Relaxed structures from a DFT study of interstitial Pd in HfO2 (P42/nmc)

They can include metastable forms and reference structures, such as a clean host or a free molecule. Learned potentials proposed many of the starting structures, and made any amorphous part.

A periodic cell (Hf20O40Pd, charge +2, net moment 2 μB), relaxed in HSE06:
61
Lattice="3.5764 7.1528 -5.2019 3.5764 7.1528 5.2019 7.1528 -3.5764 -5.2019" pbc="T T T"
O 9.841 2.725 -8.06
O 8.033 4.461 -7.598
Hf 9.852 4.454 -6.566
Hf 6.269 4.47 -6.495
O 6.155 6.256 -5.553
O 6.186 2.671 -5.482
O 9.857 2.719 -5.453
O 13.458 9.797 -5.47
O 9.816 6.23 -5.443
O 8.009 0.996 -5.068
O 4.431 4.383 -5.066
O 8.035 4.437 -5.039
O 11.547 8.094 -4.998
O 7.971 8.035 -4.813
Hf 7.95 -0.696 -4.003
Hf 4.384 6.073 -4.007
Hf 8.156 9.993 -3.999
Hf 4.534 2.678 -3.864
Hf 8.089 2.706 -3.921
Hf 8.183 6.112 -3.938
Hf 11.653 6.346 -3.893
Hf 11.648 9.83 -3.912
Pd 6.229 8.046 -3.502
O 6.265 10.123 -3.062
O 6.274 5.963 -3.047
O 2.693 2.584 -2.921
O 9.836 2.599 -2.86
O 6.314 2.773 -2.877
O 9.847 9.758 -2.886
O 6.284 -0.962 -2.834
O 9.855 6.335 -2.836
O 7.995 0.907 -2.425
O 4.423 4.434 -2.433
O 8.149 4.47 -2.397
O 11.666 8.048 -2.411
O 8.13 11.638 -2.441
O 4.558 0.944 -2.27
O 7.904 8.042 -2.18
O 4.62 7.983 -2.132
Hf 2.714 0.902 -1.407
Hf 6.273 4.454 -1.414
Hf 9.849 8.082 -1.378
Hf 6.292 11.626 -1.414
Hf 6.32 0.877 -1.28
Hf 2.695 4.506 -1.302
Hf 9.844 4.479 -1.239
Hf 6.262 8.03 -0.859
O 2.596 2.698 -0.367
O 6.177 2.704 -0.291
O 6.152 9.923 -0.267
O 6.295 6.142 -0.218
O 9.843 6.309 -0.247
O 4.433 4.525 0.146
O 8.107 4.426 0.21
O 7.981 8.025 0.398
O 4.527 8.054 0.414
O 0.837 0.908 0.463
Hf 4.473 6.245 1.342
Hf 8.068 6.168 1.317
O 6.299 6.341 2.312
O 4.431 8 2.958

A periodic cell (Hf20O40Pd, charge -2), relaxed in HSE06:
61
Lattice="3.5764 7.1528 -5.2019 3.5764 7.1528 5.2019 7.1528 -3.5764 -5.2019" pbc="T T T"
O 9.826 3.067 -8.301
O 7.909 4.679 -7.539
Hf 9.871 4.477 -6.678
Hf 6.31 4.341 -6.307
O 6.322 6.255 -5.554
O 13.333 9.868 -5.647
O 9.874 6.145 -5.395
O 6.2 2.508 -5.338
O 8.343 4.126 -5.176
O 8.274 1.03 -4.942
O 11.384 8.123 -4.822
O 8.376 8.026 -4.635
Hf 8.153 5.896 -4.089
Hf 4.323 6.129 -4.139
Hf 11.605 9.996 -4.067
Hf 4.478 2.891 -3.971
O 6.351 4.43 -3.897
Hf 11.631 6.318 -3.853
Hf 8.045 -0.83 -3.846
Hf 8.151 9.831 -3.799
Hf 7.79 2.666 -3.739
Pd 6.318 7.324 -3.174
O 9.831 2.516 -3.121
O 6.311 10.246 -3.021
O 6.25 -0.887 -2.854
O 2.789 2.597 -2.792
O 9.649 6.404 -2.768
O 10.01 9.835 -2.781
O 5.981 2.459 -2.635
O 4.262 4.616 -2.592
O 8.282 11.685 -2.51
O 11.738 7.962 -2.352
O 7.957 0.988 -2.303
O 8.132 4.368 -2.347
O 4.608 8.558 -2.156
O 4.434 0.557 -1.981
O 8.002 8.618 -1.979
Hf 6.143 4.591 -1.673
Hf 6.354 11.703 -1.592
Hf 9.902 8.092 -1.458
Hf 2.537 0.866 -1.414
Hf 2.69 4.312 -1.176
Hf 6.229 0.945 -1.093
Hf 9.795 4.724 -1.134
Hf 6.233 8.113 -0.851
O 3.187 6.234 -0.658
O 6.416 2.916 -0.263
O 6.238 6.115 -0.262
O 2.648 2.521 -0.2
O 9.931 6.526 -0.177
O 6.079 10.061 -0.166
O 7.916 11.614 -0.11
O 4.433 4.284 0.075
O 0.742 0.908 0.294
O 8.274 4.675 0.318
O 4.582 8.052 0.433
O 7.783 8.141 0.571
Hf 4.444 6.088 1.079
Hf 7.959 6.347 1.512
O 6.063 6.592 2.229
O 4.307 8.369 2.937

A periodic cell (Hf20O40Pd, charge +4), relaxed in DD-RSH-CAM:
61
Lattice="3.5764 7.1528 -5.2019 3.5764 7.1528 5.2019 7.1528 -3.5764 -5.2019" pbc="T T T"
O 9.866 2.762 -8.082
O 8.021 4.442 -7.668
Hf 9.835 4.456 -6.579
Hf 6.238 4.43 -6.547
O 6.288 6.179 -5.567
O 6.2 2.663 -5.473
O 9.894 2.702 -5.472
O 9.77 6.296 -5.486
O 13.58 9.872 -5.489
O 7.99 0.989 -5.159
O 8.104 4.377 -5.158
O 4.461 4.368 -5.091
O 11.605 8.157 -5.09
O 4.805 8.037 -4.582
O 7.713 8.056 -4.584
Hf 7.958 -0.68 -4.073
Hf 8.144 6.045 -4.069
Hf 8.053 2.682 -3.998
Hf 4.393 6.036 -4.028
Hf 11.635 6.422 -3.891
Hf 11.623 9.834 -3.888
Hf 4.535 2.678 -3.827
Pd 6.26 8.043 -3.266
O 6.273 6.11 -3.079
O 6.25 9.975 -3.077
O 6.319 -1.009 -2.875
O 2.679 2.599 -2.902
O 9.782 6.375 -2.877
O 9.805 9.749 -2.881
O 6.328 2.685 -2.849
O 9.775 2.681 -2.848
O 8.076 0.864 -2.536
O 4.472 4.453 -2.477
O 8.027 4.5 -2.534
O 11.654 8.075 -2.466
O 8.052 11.639 -2.479
O 4.541 0.934 -2.152
O 4.753 7.978 -2.033
O 7.768 8.096 -2.033
Hf 6.388 0.89 -1.404
Hf 9.715 4.473 -1.402
Hf 9.839 8.06 -1.378
Hf 2.686 0.893 -1.339
Hf 6.246 4.421 -1.349
Hf 2.708 4.511 -1.347
Hf 6.279 11.673 -1.348
Hf 6.26 8.046 -0.622
O 2.65 2.762 -0.364
O 6.095 2.645 -0.289
O 9.904 6.22 -0.282
O 6.356 6.115 -0.192
O 6.16 9.977 -0.197
O 8.068 4.361 0.112
O 4.479 4.572 0.11
O 8.05 7.999 0.481
O 4.47 8.094 0.482
Hf 4.552 2.904 1.171
Hf 8.043 6.095 1.311
Hf 4.417 6.26 1.373
O 6.269 6.345 2.302
O 4.408 8.011 3.052

A periodic cell (Hf20O40Pd, charge +3, net moment 1 μB), relaxed in DD-RSH-CAM:
61
Lattice="3.5764 7.1528 -5.2019 3.5764 7.1528 5.2019 7.1528 -3.5764 -5.2019" pbc="T T T"
O 9.827 2.727 -8.091
O 7.999 4.437 -7.667
Hf 9.794 4.432 -6.594
Hf 6.228 4.446 -6.542
O 6.314 6.21 -5.565
O 6.208 2.65 -5.485
O 9.892 2.707 -5.466
O 9.828 6.228 -5.48
O 13.557 9.862 -5.488
O 8.028 0.961 -5.097
O 4.484 4.397 -5.074
O 8.068 4.379 -5.129
O 11.584 8.132 -5.04
O 7.996 8.04 -4.759
O 4.768 8.054 -4.613
Hf 8.154 6.074 -4.072
Hf 7.926 -0.704 -3.999
Hf 8.037 2.681 -3.978
Hf 4.379 6.069 -4.001
Hf 4.512 2.679 -3.855
Hf 11.635 6.404 -3.874
Hf 11.593 9.847 -3.906
Pd 6.3 8.05 -3.317
O 6.278 6.092 -3.081
O 6.247 10.007 -3.07
O 6.264 -0.986 -2.871
O 2.68 2.653 -2.882
O 6.299 2.71 -2.868
O 9.774 2.659 -2.853
O 9.797 6.336 -2.867
O 9.796 9.756 -2.89
O 8.022 0.863 -2.454
O 4.46 4.475 -2.464
O 8.046 4.487 -2.507
O 8.047 11.636 -2.461
O 11.631 8.065 -2.424
O 4.526 0.927 -2.242
O 7.82 8.08 -2.085
O 4.602 7.975 -2.016
Hf 6.252 4.451 -1.388
Hf 9.728 4.484 -1.375
Hf 9.823 8.059 -1.374
Hf 6.265 11.671 -1.362
Hf 2.701 0.894 -1.34
Hf 6.312 0.881 -1.326
Hf 2.7 4.492 -1.334
Hf 6.215 8.052 -0.728
O 2.747 2.73 -0.357
O 6.173 2.702 -0.298
O 9.905 6.241 -0.273
O 6.344 6.137 -0.216
O 6.187 9.971 -0.207
O 8.096 4.401 0.135
O 4.482 4.565 0.118
O 8.012 8.014 0.43
O 4.566 8.079 0.545
Hf 4.544 2.866 1.142
Hf 8.018 6.138 1.305
Hf 4.419 6.238 1.364
O 6.257 6.304 2.313
O 4.421 8.012 3.075

A periodic cell (Hf20O40Pd, charge +2), relaxed in DD-RSH-CAM:
61
Lattice="3.5764 7.1528 -5.2019 3.5764 7.1528 5.2019 7.1528 -3.5764 -5.2019" pbc="T T T"
O 9.872 2.74 -8.065
O 8.098 4.546 -7.538
Hf 9.923 4.455 -6.556
Hf 6.293 4.467 -6.501
O 6.046 6.267 -5.59
O 9.893 2.701 -5.479
O 13.385 9.752 -5.498
O 6.214 2.686 -5.387
O 9.777 6.238 -5.427
O 8.043 1.003 -5.069
O 4.407 4.381 -5.035
O 8.03 4.42 -5.019
O 11.514 8.07 -4.994
O 7.796 8.02 -4.608
Hf 7.952 -0.749 -4.076
Hf 4.378 6.127 -4.063
Hf 8.081 2.688 -3.9
Hf 8.205 6.071 -3.927
Hf 11.669 6.312 -3.879
Hf 11.713 9.8 -3.935
Hf 4.569 2.72 -3.832
Hf 8.24 9.931 -3.832
Pd 6.198 8.023 -3.391
O 6.279 6.074 -3.1
O 6.246 9.998 -3.136
O 2.73 2.619 -2.918
O 9.852 2.623 -2.875
O 6.33 -0.923 -2.819
O 6.326 2.687 -2.793
O 9.84 6.363 -2.809
O 9.984 9.876 -2.812
O 8.062 0.894 -2.458
O 4.486 4.438 -2.405
O 8.092 4.483 -2.385
O 11.715 8.051 -2.442
O 8.103 11.58 -2.405
O 4.68 7.998 -2.182
O 4.542 0.865 -2.125
O 8.079 8.388 -1.979
Hf 2.669 0.884 -1.418
Hf 6.293 11.615 -1.409
Hf 6.391 0.856 -1.324
Hf 6.274 4.4 -1.323
Hf 2.727 4.453 -1.303
Hf 9.955 8.125 -1.349
Hf 9.851 4.51 -1.227
Hf 6.358 8.059 -0.839
O 2.402 2.644 -0.428
O 6.243 6.138 -0.264
O 6.09 9.935 -0.275
O 6.144 2.643 -0.22
O 9.752 6.384 -0.234
O 4.393 4.427 0.202
O 8.071 4.425 0.234
O 0.542 0.9 0.365
O 4.502 8.048 0.356
O 7.848 8.038 0.577
Hf 4.457 6.22 1.283
Hf 8.088 6.158 1.381
O 6.259 6.274 2.296
O 4.414 8.063 2.882

A periodic cell (Hf20O40Pd, charge +1, net moment 1 μB), relaxed in DD-RSH-CAM:
61
Lattice="3.5764 7.1528 -5.2019 3.5764 7.1528 5.2019 7.1528 -3.5764 -5.2019" pbc="T T T"
O 9.595 2.564 -7.963
O 8.013 4.498 -7.682
Hf 6.315 4.358 -6.487
Hf 9.764 4.382 -6.54
Hf 9.887 7.942 -6.308
O 6.736 6.213 -5.841
O 6.124 2.584 -5.493
O 9.998 2.665 -5.46
O 9.82 6.089 -5.382
O 13.263 9.773 -5.407
O 4.544 4.573 -5.074
O 8.064 4.254 -5.043
O 8.232 0.932 -4.82
O 8.303 8.029 -4.825
O 11.383 8.017 -4.758
Pd 6.138 7.898 -4.254
Hf 4.507 2.71 -3.977
Hf 8.114 6.031 -4.013
Hf 11.534 9.939 -4.046
Hf 8.086 9.847 -3.852
Hf 7.98 -0.786 -3.832
Hf 8.119 2.649 -3.756
Hf 4.171 6.124 -3.775
Hf 11.579 6.271 -3.733
O 6.201 5.997 -3.216
O 6.266 2.895 -2.977
O 2.734 2.614 -2.887
O 9.94 2.67 -2.818
O 9.733 6.239 -2.771
O 9.866 9.741 -2.846
O 6.239 10.031 -2.831
O 6.297 -0.91 -2.711
O 8.195 11.653 -2.457
O 4.673 0.986 -2.417
O 8.098 4.444 -2.398
O 4.348 4.471 -2.402
O 7.883 8.089 -2.31
O 8.025 0.992 -2.235
O 4.451 7.875 -2.211
O 11.57 7.761 -2.136
Hf 2.809 0.848 -1.655
Hf 6.222 4.451 -1.471
Hf 9.683 8.013 -1.385
Hf 6.406 11.673 -1.405
Hf 2.62 4.386 -1.211
Hf 9.83 4.529 -1.208
Hf 6.175 8.151 -1.106
O 6.048 6.213 -0.494
O 2.634 2.493 -0.257
O 6.328 2.741 -0.318
O 6.276 9.997 -0.228
O 9.838 6.384 -0.135
O 4.408 4.349 0.188
O 8.047 4.587 0.169
O 7.887 8.025 0.253
O 4.605 8.097 0.407
O 0.466 0.869 0.527
Hf 4.502 6.18 1.131
Hf 8.168 6.287 1.328
O 6.291 6.494 2.077
O 4.443 8.165 3.039

A periodic cell (Hf20O40Pd), relaxed in DD-RSH-CAM:
61
Lattice="3.5764 7.1528 -5.2019 3.5764 7.1528 5.2019 7.1528 -3.5764 -5.2019" pbc="T T T"
O 9.572 2.559 -7.948
O 7.987 4.495 -7.68
Hf 6.297 4.391 -6.489
Hf 9.72 4.384 -6.538
Hf 9.909 7.908 -6.309
O 6.716 6.237 -5.781
O 6.097 2.599 -5.56
O 10.003 2.687 -5.427
O 9.846 6.058 -5.361
O 13.254 9.741 -5.413
O 4.541 4.587 -5.082
O 8.045 4.273 -5.039
O 8.328 8.027 -4.914
O 8.258 0.944 -4.812
O 11.394 7.991 -4.749
O 7.402 -2.665 -4.578
Pd 5.929 7.871 -4.229
Hf 11.519 9.931 -4.07
Hf 4.509 2.712 -3.993
Hf 8.046 6.108 -3.996
Hf 8.017 9.808 -3.942
Hf 7.95 -0.77 -3.831
Hf 4.172 6.123 -3.754
Hf 8.16 2.683 -3.746
Hf 11.572 6.25 -3.71
O 6.207 5.856 -3.159
O 6.277 2.905 -3.035
O 2.742 2.601 -2.924
O 9.83 9.704 -2.915
O 6.236 10.003 -2.856
O 9.987 2.686 -2.811
O 9.722 6.227 -2.769
O 6.287 -0.913 -2.687
O 8.193 11.639 -2.473
O 4.697 0.987 -2.445
O 8.129 4.399 -2.372
O 4.323 4.458 -2.406
O 7.86 8.004 -2.374
O 8.047 0.985 -2.255
O 11.564 7.749 -2.124
O 4.433 7.809 -2.144
Hf 2.869 0.902 -1.582
Hf 6.228 4.46 -1.494
Hf 9.662 8.029 -1.436
Hf 6.421 11.669 -1.416
Hf 2.613 4.429 -1.216
Hf 9.837 4.54 -1.179
Hf 6.18 8.143 -1.115
O 6.119 6.221 -0.459
O 6.386 2.716 -0.384
O 2.803 2.59 -0.309
O 6.296 9.994 -0.267
O 9.824 6.453 -0.139
O 4.504 4.376 0.171
O 8.056 4.593 0.181
O 7.882 8.039 0.23
O 4.676 8.084 0.464
Hf 4.549 6.166 1.147
Hf 8.15 6.304 1.313
O 6.305 6.494 2.137
O 4.487 8.222 3.148

A periodic cell (Hf20O40Pd, charge -1, net moment 1 μB), relaxed in DD-RSH-CAM:
61
Lattice="3.5764 7.1528 -5.2019 3.5764 7.1528 5.2019 7.1528 -3.5764 -5.2019" pbc="T T T"
O 9.547 2.542 -7.932
O 7.978 4.482 -7.689
Hf 6.298 4.402 -6.486
Hf 9.695 4.381 -6.532
Hf 9.931 7.876 -6.296
O 6.795 6.243 -5.809
O 6.088 2.604 -5.572
O 10.047 2.688 -5.435
O 13.216 9.738 -5.433
O 9.891 6.017 -5.319
O 4.566 4.632 -5.082
O 8.047 4.268 -5.035
O 8.477 8.011 -4.866
O 8.314 0.93 -4.794
O 11.444 7.956 -4.739
O 7.191 -2.682 -4.483
Pd 5.8 7.902 -4.389
Hf 11.503 9.925 -4.088
Hf 4.493 2.721 -4.006
Hf 7.979 6.177 -3.989
Hf 7.952 9.745 -3.945
Hf 7.922 -0.789 -3.796
Hf 8.158 2.69 -3.728
Hf 4.171 6.128 -3.727
Hf 11.492 6.226 -3.682
O 6.27 2.925 -3.067
O 6.188 5.832 -3.121
O 2.709 2.574 -2.99
O 9.823 9.683 -2.93
O 6.224 10.052 -2.852
O 10.001 2.691 -2.824
O 9.664 6.233 -2.732
O 6.262 -0.922 -2.628
O 4.718 0.999 -2.45
O 8.205 11.659 -2.465
O 4.302 4.439 -2.411
O 7.844 8.007 -2.377
O 8.048 0.988 -2.256
O 8.119 4.362 -2.345
O 11.545 7.719 -2.099
O 4.421 7.837 -2.129
Hf 2.851 0.93 -1.631
Hf 6.207 4.444 -1.477
Hf 9.638 8.033 -1.434
Hf 6.434 11.683 -1.425
Hf 2.594 4.454 -1.228
Hf 9.797 4.539 -1.149
Hf 6.172 8.144 -1.124
O 6.106 6.236 -0.479
O 3.012 2.645 -0.43
O 6.48 2.683 -0.442
O 6.413 9.994 -0.318
O 9.838 6.479 -0.107
O 4.615 4.364 0.195
O 8.006 4.618 0.184
O 7.895 8.024 0.223
O 4.733 8.093 0.49
Hf 4.571 6.147 1.131
Hf 8.164 6.311 1.328
O 6.312 6.493 2.136
O 4.45 8.253 3.18

A periodic cell (Hf20O40Pd, charge +2, net moment 2 μB), relaxed in DD-RSH-CAM:
61
Lattice="3.5764 7.1528 -5.2019 3.5764 7.1528 5.2019 7.1528 -3.5764 -5.2019" pbc="T T T"
O 9.842 2.725 -8.065
O 8.034 4.461 -7.595
Hf 9.854 4.455 -6.568
Hf 6.268 4.47 -6.496
O 6.156 6.256 -5.56
O 6.184 2.67 -5.488
O 9.857 2.72 -5.459
O 13.461 9.795 -5.473
O 9.814 6.23 -5.446
O 8.009 0.997 -5.063
O 4.432 4.383 -5.063
O 8.036 4.435 -5.035
O 11.544 8.095 -4.993
O 7.963 8.035 -4.803
Hf 7.948 -0.695 -4.003
Hf 4.383 6.072 -4.011
Hf 8.157 9.996 -4.001
Hf 4.534 2.68 -3.863
Hf 8.089 2.706 -3.921
Hf 8.184 6.109 -3.939
Hf 11.653 6.348 -3.892
Hf 11.648 9.83 -3.911
Pd 6.23 8.045 -3.493
O 6.274 5.965 -3.057
O 6.264 10.12 -3.071
O 2.693 2.583 -2.925
O 9.836 2.596 -2.865
O 6.313 2.776 -2.882
O 9.846 9.757 -2.89
O 6.283 -0.962 -2.839
O 9.855 6.338 -2.841
O 7.995 0.905 -2.423
O 4.423 4.436 -2.433
O 8.149 4.471 -2.395
O 11.666 8.049 -2.408
O 8.13 11.637 -2.441
O 4.558 0.946 -2.264
O 7.898 8.041 -2.171
O 4.626 7.984 -2.124
Hf 2.712 0.902 -1.41
Hf 6.273 4.455 -1.42
Hf 9.847 8.081 -1.379
Hf 6.292 11.625 -1.419
Hf 6.321 0.878 -1.279
Hf 2.695 4.505 -1.303
Hf 9.842 4.478 -1.237
Hf 6.262 8.03 -0.849
O 2.596 2.698 -0.373
O 6.174 2.707 -0.295
O 6.151 9.925 -0.27
O 6.297 6.14 -0.221
O 9.846 6.309 -0.248
O 4.432 4.526 0.149
O 8.111 4.426 0.216
O 7.975 8.026 0.405
O 4.534 8.054 0.421
O 0.847 0.908 0.468
Hf 4.473 6.244 1.343
Hf 8.066 6.167 1.318
O 6.299 6.341 2.308
O 4.429 7.999 2.962

A periodic cell (Hf20O40Pd, charge -2), relaxed in DD-RSH-CAM:
61
Lattice="3.5764 7.1528 -5.2019 3.5764 7.1528 5.2019 7.1528 -3.5764 -5.2019" pbc="T T T"
O 9.821 3.06 -8.301
O 7.907 4.679 -7.537
Hf 9.868 4.477 -6.677
Hf 6.306 4.347 -6.307
O 6.316 6.255 -5.56
O 13.334 9.866 -5.645
O 9.871 6.147 -5.399
O 6.205 2.514 -5.343
O 8.342 4.138 -5.172
O 8.271 1.026 -4.935
O 11.384 8.121 -4.82
O 8.378 8.032 -4.64
Hf 8.156 5.903 -4.09
Hf 4.317 6.128 -4.137
Hf 11.601 9.994 -4.069
Hf 4.484 2.887 -3.968
O 6.356 4.431 -3.896
Hf 8.044 -0.834 -3.846
Hf 11.633 6.319 -3.85
Hf 8.146 9.832 -3.795
Hf 7.798 2.671 -3.744
Pd 6.316 7.332 -3.182
O 9.834 2.51 -3.12
O 6.307 10.243 -3.02
O 6.249 -0.89 -2.859
O 2.79 2.6 -2.797
O 9.653 6.402 -2.773
O 10.008 9.833 -2.785
O 5.991 2.46 -2.641
O 4.269 4.61 -2.586
O 8.276 11.682 -2.504
O 7.958 0.99 -2.302
O 8.135 4.37 -2.346
O 11.736 7.956 -2.343
O 4.599 8.556 -2.15
O 4.437 0.561 -1.986
O 8.004 8.621 -1.976
Hf 6.148 4.585 -1.67
Hf 6.352 11.7 -1.588
Hf 9.898 8.092 -1.457
Hf 2.542 0.867 -1.418
Hf 2.689 4.315 -1.173
Hf 6.231 0.946 -1.095
Hf 9.797 4.72 -1.134
Hf 6.231 8.115 -0.856
O 3.181 6.236 -0.652
O 6.415 2.912 -0.264
O 6.229 6.118 -0.267
O 2.644 2.522 -0.207
O 9.933 6.521 -0.187
O 6.082 10.056 -0.168
O 7.915 11.614 -0.1
O 4.428 4.287 0.084
O 0.739 0.905 0.297
O 8.276 4.671 0.32
O 4.587 8.055 0.434
O 7.78 8.139 0.569
Hf 4.445 6.093 1.08
Hf 7.962 6.346 1.512
O 6.068 6.591 2.227
O 4.311 8.37 2.942
